Relaxed structures: FeCo4Ni8

Films of FeCo4Ni8 were cut with (001), (100) or (110) faces. Each has the bulk's composition, and bare surfaces. Indices refer to the conventional cell of the ordered crystal (C2/m). The in-plane lattice was held at the bulk's, and all atoms relaxed.

The (001) surface of FeCo4Ni8 (C2/m), 10.1 Å film, spin-polarized, relaxed in PBEsol:
13
Lattice="4.2615 0 0 -1.4018 3.1595 0 0 0 22.3395" pbc="T T F"
Co 0.706 0.313 6.654
Ni 2.846 1.263 7.29
Ni 0.722 2.211 8.021
Ni 2.824 3.144 8.857
Co 2.098 0.931 9.615
Ni -0.031 1.877 10.397
Fe 2.093 2.819 11.17
Ni 1.358 0.603 11.942
Co 3.49 1.548 12.724
Ni 1.362 2.495 13.482
Ni 0.605 0.269 14.318
Ni 2.743 1.217 15.049
Co 0.621 2.166 15.686

The (001) surface of FeCo4Ni8 (C2/m), 10.1 Å film, spin-polarized, relaxed in r2SCAN:
13
Lattice="4.2951 0.0095 0 -1.4059 3.1686 0 0 0 22.3395" pbc="T T F"
Co 0.74 0.328 6.613
Ni 2.88 1.278 7.24
Ni 0.738 2.224 7.999
Ni 2.843 3.158 8.829
Co 2.102 0.933 9.588
Ni -0.027 1.884 10.375
Fe 2.116 2.835 11.17
Ni 1.37 0.608 11.965
Co 3.535 1.569 12.752
Ni 1.388 2.512 13.511
Ni 0.605 0.268 14.34
Ni 2.758 1.224 15.1
Co 0.603 2.164 15.726

The (100) surface of FeCo4Ni8 (C2/m), 11.6 Å film, spin-polarized, relaxed in PBEsol:
39
Lattice="3.4565 0 0 0 10.1256 0 0 0 24.3243" pbc="T T F"
Ni 1.728 6.826 6.639
Ni 0 0.504 6.857
Co 1.728 4.487 7.237
Co 0 8.286 7.405
Ni 1.728 2.062 7.682
Ni 0 5.91 7.987
Fe 1.728 9.784 8.222
Ni 0 3.521 8.535
Ni 1.728 7.431 8.922
Co 0 1.173 9.127
Co 1.728 5.01 9.515
Ni 0 8.91 9.776
Ni 1.728 2.655 10.053
Ni 0 6.502 10.402
Ni 1.728 0.258 10.647
Co 0 4.141 10.97
Co 1.728 7.988 11.287
Ni 0 1.724 11.526
Ni 1.728 5.622 11.884
Fe 0 9.48 12.162
Ni 1.728 3.214 12.441
Ni 0 7.112 12.798
Co 1.728 0.847 13.038
Co 0 4.694 13.355
Ni 1.728 8.578 13.677
Ni 0 2.333 13.922
Ni 1.728 6.18 14.271
Ni 0 10.05 14.549
Co 1.728 3.825 14.81
Co 0 7.662 15.198
Ni 1.728 1.405 15.403
Ni 0 5.315 15.789
Fe 1.728 9.177 16.102
Ni 0 2.925 16.337
Ni 1.728 6.773 16.642
Co 0 0.549 16.92
Co 1.728 4.348 17.087
Ni 0 8.331 17.468
Ni 1.728 2.009 17.685

The (100) surface of FeCo4Ni8 (C2/m), 11.6 Å film, spin-polarized, relaxed in r2SCAN:
39
Lattice="3.4665 0 0 0 10.2175 0 0 0 24.3243" pbc="T T F"
Ni 1.733 6.85 6.612
Ni 0 0.548 6.753
Co 1.733 4.518 7.225
Co 0 8.391 7.342
Ni 1.733 2.056 7.619
Ni 0 5.973 7.98
Fe 1.733 9.859 8.188
Ni 0 3.545 8.496
Ni 1.733 7.477 8.918
Co 0 1.188 9.096
Co 1.733 5.055 9.523
Ni 0 8.979 9.744
Ni 1.733 2.671 10.019
Ni 0 6.568 10.41
Ni 1.733 0.266 10.622
Co 0 4.169 10.953
Co 1.733 8.067 11.276
Ni 0 1.747 11.5
Ni 1.733 5.671 11.896
Fe 0 9.566 12.162
Ni 1.733 3.244 12.428
Ni 0 7.168 12.825
Co 1.733 0.848 13.048
Co 0 4.747 13.372
Ni 1.733 8.65 13.702
Ni 0 2.348 13.914
Ni 1.733 6.245 14.305
Ni 0 10.154 14.58
Co 1.733 3.861 14.801
Co 0 7.727 15.228
Ni 1.733 1.439 15.407
Ni 0 5.37 15.829
Fe 1.733 9.274 16.136
Ni 0 2.942 16.344
Ni 1.733 6.86 16.706
Co 0 0.524 16.983
Co 1.733 4.398 17.1
Ni 0 8.367 17.571
Ni 1.733 2.065 17.713

The (110) surface of FeCo4Ni8 (C2/m), 9.5 Å film, spin-polarized, relaxed in PBEsol:
39
Lattice="10.1256 -0.0001 0 -0.3226 4.2493 0 0 0 22.2331" pbc="T T F"
Ni 3.551 3.849 6.641
Co 1.488 0.099 6.862
Ni 9.225 0.634 7.06
Ni 6.8 1.18 7.308
Co 4.453 1.792 7.519
Ni 2.045 2.281 7.668
Fe 9.789 2.824 7.909
Ni 7.407 3.388 8.198
Co 5.037 3.946 8.459
Ni 2.995 0.25 8.691
Ni 0.572 0.775 8.932
Co 8.301 1.326 9.14
Ni 5.93 1.886 9.427
Ni 3.534 2.416 9.669
Co 1.154 2.941 9.878
Ni 8.898 3.503 10.145
Ni 6.511 4.065 10.4
Co 4.468 0.329 10.634
Ni 2.05 0.87 10.864
Fe 9.803 1.437 11.117
Ni 7.431 2.005 11.369
Co 5.012 2.546 11.599
Ni 2.646 3.059 11.833
Ni 0.26 3.621 12.088
Co 8.004 4.183 12.355
Ni 5.946 0.458 12.564
Ni 3.55 0.988 12.807
Co 1.179 1.548 13.093
Ni 8.908 2.099 13.301
Ni 6.485 2.625 13.542
Co 4.121 3.178 13.774
Ni 1.751 3.737 14.035
Fe 9.817 0.051 14.324
Ni 7.435 0.594 14.566
Co 5.027 1.083 14.714
Ni 2.68 1.695 14.925
Ni 0.255 2.24 15.174
Co 7.993 2.775 15.371
Ni 5.606 3.275 15.592

The (110) surface of FeCo4Ni8 (C2/m), 9.5 Å film, spin-polarized, relaxed in r2SCAN:
39
Lattice="10.2175 0.009 0 -0.3217 4.283 0 0 0 22.2331" pbc="T T F"
Ni 3.595 3.918 6.614
Co 1.504 0.101 6.841
Ni 9.293 0.604 7.025
Ni 6.863 1.204 7.304
Co 4.49 1.839 7.465
Ni 2.078 2.298 7.627
Fe 9.865 2.812 7.908
Ni 7.472 3.429 8.19
Co 5.089 4.002 8.457
Ni 3.022 0.236 8.672
Ni 0.586 0.761 8.906
Co 8.375 1.325 9.122
Ni 5.994 1.926 9.427
Ni 3.575 2.426 9.652
Co 1.166 2.958 9.873
Ni 8.972 3.54 10.14
Ni 6.573 4.123 10.408
Co 4.503 0.331 10.621
Ni 2.081 0.864 10.854
Fe 9.893 1.458 11.117
Ni 7.488 2.042 11.379
Co 5.066 2.575 11.612
Ni 2.675 3.066 11.825
Ni 0.275 3.649 12.093
Co 8.081 4.231 12.36
Ni 5.994 0.481 12.581
Ni 3.576 0.981 12.807
Co 1.194 1.582 13.111
Ni 8.983 2.145 13.327
Ni 6.547 2.671 13.562
Co 4.159 3.187 13.776
Ni 1.775 3.76 14.043
Fe 9.921 0.103 14.325
Ni 7.492 0.608 14.606
Co 5.079 1.067 14.768
Ni 2.706 1.702 14.929
Ni 0.276 2.302 15.208
Co 8.065 2.806 15.392
Ni 5.652 3.271 15.62
